Ba2Mg4Se5S (C2)

Ba2Mg4Se5S was built from BaMg2S3 (Immm) by replacing 83.3% of the S by Se in an ordered pattern.

How was it computed?
HSE06: hybrid DFT (our DFT code), gave the structure
G0W0@r2SCAN: many-body GW (VASP), at the HSE06 geometry
r2SCAN: meta-GGA DFT (our DFT code), relaxed for itself

Computing times, on virtual CPUs of a shared AMD EPYC server
Method | k-points | One run
HSE06 (our DFT code) | 3×3×3 | 2 min on 2 CPUs
r2SCAN (our DFT code) | 5×4×5 | 4.1 min on 1 CPU
rMS-RPBEl (VASP) | 5×4×5 | not given
TASK (GPAW) | 5×4×5 | not given
G0W0@r2SCAN (VASP) | 2×2×2 | not given
evGW@r2SCAN (VASP) | 2×2×2 | not given
One run is the wall time to compute the 12-atom cell from scratch, at fixed geometry with those k-points, plus any analysis of its bands, orbitals and charges, which differs between methods. Semilocal runs correct the energies, forces and stresses of HSE06 (our DFT code) for a coarse k-mesh, and a single run's time leaves them out.

The G0W0@r2SCAN gap is rough, as its basis and k-mesh aren't fully converged. The formation energy's elemental references include the S8 molecule. The HSE06 k-mesh is coarse, which can put its gap about 0.05 eV off.

What does the calculation predict?
Property | Method and value
Band gap (eV) | HSE06 gives 2.48, G0W0@r2SCAN gives 2.99, r2SCAN gives 2.07
Formation energy (eV/atom) | HSE06 gives −1.694, r2SCAN gives −1.774
Volume per atom (Å³) | HSE06 gives 25.81, r2SCAN gives 25.90
Harmonic-mean electron mass (m_e) | r2SCAN gives 0.434

In HSE06 the gap is indirect. evGW@r2SCAN tends to overestimate gaps. The self-consistent evGW@r2SCAN in the program VASP gives a band gap of 3.26 eV.

What is known of its stability?
At 0 K, HSE06 finds no imaginary vibration at the zone centre.

Where are the atoms?
{"space_group": "C2 (No. 5)", "abc_angstrom": [6.868, 13.555, 6.866], "angles": [90, 104.28, 90], "sites": [["Mg", "4c", 0.2449, 0.0569, 0.7438], ["Mg", "4c", 0.2559, 0.44, 0.7432], ["Se", "4c", 0.251, 0.2496, 0.7456], ["S", "2b", 0, 0.9497, 0.5], ["Se", "2a", 0, 0.4458, 0], ["Se", "2b", 0, 0.5527, 0.5], ["Se", "2a", 0, 0.0537, 0], ["Ba", "4c", 0.2529, 0.2525, 0.2484]]}